Relaxed structures: Cu3Sn

A uniaxial stress strained Cu3Sn along [010]. Positive strain is tensile. The atoms and the rest of the lattice relaxed, so that the only stress is the imposed one.

Cu3Sn (Pmmn), -2.4% uniaxial strain along [010], relaxed in r2SCAN (VASP):
{"group": "Pmmn", "origin": 2, "cell": {"a": 4.313, "b": 5.342, "c": 4.853}, "sites": [["Cu", "2a", 0.25, 0.25, 0.2021], ["Cu", "4e", 0.25, 0.5026, 0.6537], ["Sn", "2b", 0.25, 0.75, 0.1554]]}

Cu3Sn (Pmmn), -2.4% uniaxial strain along [010], relaxed in PBEsol (VASP):
{"group": "Pmmn", "origin": 2, "cell": {"a": 4.293, "b": 5.305, "c": 4.837}, "sites": [["Cu", "2a", 0.25, 0.25, 0.2022], ["Cu", "4e", 0.25, 0.5022, 0.6532], ["Sn", "2b", 0.25, 0.75, 0.1536]]}

Cu3Sn (Pmmn), -1.2% uniaxial strain along [010], relaxed in r2SCAN (VASP):
{"group": "Pmmn", "origin": 2, "cell": {"a": 4.298, "b": 5.408, "c": 4.826}, "sites": [["Cu", "2a", 0.25, 0.25, 0.2017], ["Cu", "4e", 0.25, 0.5033, 0.6543], ["Sn", "2b", 0.25, 0.75, 0.1567]]}

Cu3Sn (Pmmn), -1.2% uniaxial strain along [010], relaxed in PBEsol (VASP):
{"group": "Pmmn", "origin": 2, "cell": {"a": 4.277, "b": 5.37, "c": 4.812}, "sites": [["Cu", "2a", 0.25, 0.25, 0.2017], ["Cu", "4e", 0.25, 0.5026, 0.6538], ["Sn", "2b", 0.25, 0.75, 0.1549]]}

Cu3Sn (Pmmn), +1.2% uniaxial strain along [010], relaxed in r2SCAN (VASP):
{"group": "Pmmn", "origin": 2, "cell": {"a": 4.266, "b": 5.539, "c": 4.779}, "sites": [["Cu", "2a", 0.25, 0.25, 0.2021], ["Cu", "4e", 0.25, 0.5043, 0.6556], ["Sn", "2b", 0.25, 0.75, 0.1589]]}

Cu3Sn (Pmmn), +1.2% uniaxial strain along [010], relaxed in PBEsol (VASP):
{"group": "Pmmn", "origin": 2, "cell": {"a": 4.242, "b": 5.5, "c": 4.765}, "sites": [["Cu", "2a", 0.25, 0.25, 0.2019], ["Cu", "4e", 0.25, 0.5037, 0.6551], ["Sn", "2b", 0.25, 0.75, 0.1571]]}

Cu3Sn (Pmmn), +2.4% uniaxial strain along [010], relaxed in r2SCAN (VASP):
{"group": "Pmmn", "origin": 2, "cell": {"a": 4.252, "b": 5.605, "c": 4.757}, "sites": [["Cu", "2a", 0.25, 0.25, 0.2028], ["Cu", "4e", 0.25, 0.505, 0.6564], ["Sn", "2b", 0.25, 0.75, 0.1602]]}

Cu3Sn (Pmmn), +2.4% uniaxial strain along [010], relaxed in PBEsol (VASP):
{"group": "Pmmn", "origin": 2, "cell": {"a": 4.227, "b": 5.566, "c": 4.745}, "sites": [["Cu", "2a", 0.25, 0.25, 0.2025], ["Cu", "4e", 0.25, 0.5044, 0.656], ["Sn", "2b", 0.25, 0.75, 0.1586]]}

Cu3Sn (Pmmn), +2.4% uniaxial strain along [010], other dimensions held, relaxed in r2SCAN (VASP):
{"group": "Pmmn", "origin": 2, "cell": {"a": 4.282, "b": 5.605, "c": 4.8}, "sites": [["Cu", "2a", 0.25, 0.25, 0.2043], ["Cu", "4e", 0.25, 0.5051, 0.6554], ["Sn", "2b", 0.25, 0.75, 0.1592]]}

Cu3Sn (Pmmn), +2.4% uniaxial strain along [010], other dimensions held, relaxed in PBEsol (VASP):
{"group": "Pmmn", "origin": 2, "cell": {"a": 4.259, "b": 5.566, "c": 4.787}, "sites": [["Cu", "2a", 0.25, 0.25, 0.204], ["Cu", "4e", 0.25, 0.5045, 0.6549], ["Sn", "2b", 0.25, 0.75, 0.1574]]}
